Computed properties of ZrTa5NiGe2 (Amm2)

This crystal was modelled from Zr6NiGa2 (P-62m) by replacing Ga by Ge, then replacing 83.3% of the Zr by Ta in an ordered pattern.

The geometry is from r2SCAN (VASP, 500 eV cutoff) under symmetry constraints. Values from PBEsol (VASP) and the machine-learned potential PET-OMat-S follow a separate relaxation.

Computing times, on virtual CPUs of a shared Intel Xeon server
Method | k-points | One run
r2SCAN (VASP) | 5×5×9 | not given
r2SCAN (GPAW) | 5×5×9 | 3.2 min on 8 CPUs
PBEsol (VASP) | 5×5×9 | not given
OFR2 (VASP) | 5×5×9 | not given
PET-OMat-S | n/a | under 1 s on 1 CPU
One run is the wall time to compute the 9-atom cell from scratch, at fixed geometry with those k-points, plus any analysis of its bands, orbitals and charges, which differs between methods.

The properties listed below are for a state with no moment on Ni. The density of states is a broadened average over interpolated bands, and can be 20% or more from the value at the Fermi level itself.

The crystal is orthorhombic (Amm2). Its primitive cell in extended XYZ format, in Å:
9
Lattice="7.1041 -0.0092 0 -3.56 6.1661 0 0 0 3.485" pbc="T T T"
Ni -3.537 6.126 0
Ge 3.547 2.06 1.743
Ge -0.013 4.116 1.743
Ta -2.132 3.693 0
Ta 0.589 6.133 0
Ta 1.498 2.548 0
Ta 1.795 -0.001 1.743
Ta 2.648 4.602 1.743
Zr -0.882 1.527 1.743

Method | Formation energy (eV/atom) | Volume per atom (Å³) | Bulk modulus (GPa) | Density of states within 0.4 eV of E_F (states/eV per atom)
r2SCAN | −0.328 | 16.95 | n/a | 0.43
PBEsol | −0.326 | 16.64 | n/a | 0.49
PET-OMat-S | −0.277 | 17.18 | 181 | n/a

It has no band gap in r2SCAN.

At 0 K, PET-OMat-S finds no imaginary vibration in a supercell of 36 atoms. Its r2SCAN energy of mixing from Zr6NiGe2 and Ta6NiGe2 in the P-62m structure is +37 meV/atom.